Orthorhombic RuRh3Al4 from first principles

The starting structure is a calculated one from the Alexandria database (agm005922394).

How was it computed?
Our DFT code relaxed the cell in r2SCAN, with our DFT code's soft PAW datasets, plane waves to 500 eV, Gaussian smearing of 0.1 eV. A copy was also relaxed with the hybrid HSE06 (our DFT code), PBEsol (our DFT code) and the machine-learned potential SevenNet-l3i5.

Computing times, on virtual CPUs of a shared AMD EPYC server
Method | k-points | One run
r2SCAN (our DFT code) | 13×10×5 | 74 s on 1 CPU
r2SCAN (VASP) | 13×10×5 | not given
PBEsol (our DFT code) | 13×10×5 | 31 s on 1 CPU
MVS (VASP) | 13×10×5 | not given
r2SCAN+SOC (our DFT code) | 13×10×5 | 81 s on 2 CPUs
HSE06 (our DFT code) | 11×8×4 | 58 s on 4 CPUs
SevenNet-l3i5 | n/a | under 1 s on 1 CPU
One run is the wall time to compute the 8-atom cell from scratch, at fixed geometry with those k-points, plus any analysis of its bands, orbitals and charges, which differs between methods.

HSE06 tends to make a metal's bands too wide and its moments too large, so a GGA is often nearer to measurement. The density of states is a broadened average over interpolated bands, and can be 20% or more from the value at the Fermi level itself.

Where are the atoms?
The crystal is orthorhombic (Pmmm). Its primitive cell in POSCAR format:
RuRh3Al4
1.0
2.9854 0 0
0 4.2003 0
0 0 8.4064
Al Ru Rh
4 1 3
Direct
0.5 0.5 0
0.5 0.5 0.5
0.5 0 0.2454
0.5 0 0.7546
0 0 0
0 0 0.5
0 0.5 0.2538
0 0.5 0.7462

What does the calculation predict?
Property | r2SCAN | HSE06 | PBEsol | SevenNet-l3i5
Formation energy (eV/atom) | −1.103 | −1.291 | −1.018 | −1.039
Volume per atom (Å³) | 13.18 | 13.05 | 13.10 | 13.50
Bulk modulus (GPa) | n/a | 222 | 215 | 205
Density of states at E_F (states/eV per atom) | 0.16 | 0.14 | 0.17 | n/a
Shear modulus (GPa) | n/a | 133 | 124 | 68
Debye temperature from elasticity (K) | n/a | 565 | 545 | 411
Highest phonon at Γ (cm⁻¹) | n/a | 363 | 360 | 324

It has no band gap in r2SCAN, and the states at the Fermi level are mainly Rh d and Ru d. It has none in HSE06 either.

What is known of its stability?
At 0 K, PBEsol finds no imaginary vibration at the zone centre.